Relaxed structures: NbSiC2

In NbSiC2, every Si atom was replaced by Ge or Zr. Each began in the structure of NbSiC2, and the atoms and the lattice relaxed within its symmetry.

NbZrC2 (P3m1), unstable to distortion according to a learned potential, relaxed in PBEsol (VASP):
{"group": "P3m1", "cell": {"a": 3.702, "c": 18.38}, "sites": [["C", "1a", 0, 0, 0.0906], ["C", "1a", 0, 0, 0.6122], ["C", "1b", "1/3", "2/3", 0.35], ["C", "1b", "1/3", "2/3", 0.8605], ["C", "1c", "2/3", "1/3", 0.2258], ["C", "1c", "2/3", "1/3", 0.4876], ["C", "1c", "2/3", "1/3", 0.7392], ["C", "1c", "2/3", "1/3", 0.9763], ["Nb", "1a", 0, 0, 0.7338], ["Nb", "1b", "1/3", "2/3", 0.9782], ["Nb", "1c", "2/3", "1/3", 0.6223], ["Nb", "1c", "2/3", "1/3", 0.8596], ["Zr", "1a", 0, 0, 0.2402], ["Zr", "1b", "1/3", "2/3", 0.5005], ["Zr", "1c", "2/3", "1/3", 0.1064], ["Zr", "1c", "2/3", "1/3", 0.3688]]}

NbGeC2 (P3m1), held on the lattice of NbSiC2, relaxed in PBEsol (VASP):
{"group": "P3m1", "cell": {"a": 3.205, "c": 21.743}, "sites": [["C", "1a", 0, 0, 0.1325], ["C", "1a", 0, 0, 0.6187], ["C", "1b", "1/3", "2/3", 0.3694], ["C", "1b", "1/3", "2/3", 0.881], ["C", "1c", "2/3", "1/3", 0.0142], ["C", "1c", "2/3", "1/3", 0.2513], ["C", "1c", "2/3", "1/3", 0.4886], ["C", "1c", "2/3", "1/3", 0.751], ["Ge", "1a", 0, 0, 0.2226], ["Ge", "1b", "1/3", "2/3", 0.4603], ["Ge", "1c", "2/3", "1/3", 0.1037], ["Ge", "1c", "2/3", "1/3", 0.3412], ["Nb", "1a", 0, 0, 0.7135], ["Nb", "1b", "1/3", "2/3", 0.9732], ["Nb", "1c", "2/3", "1/3", 0.586], ["Nb", "1c", "2/3", "1/3", 0.8449]]}
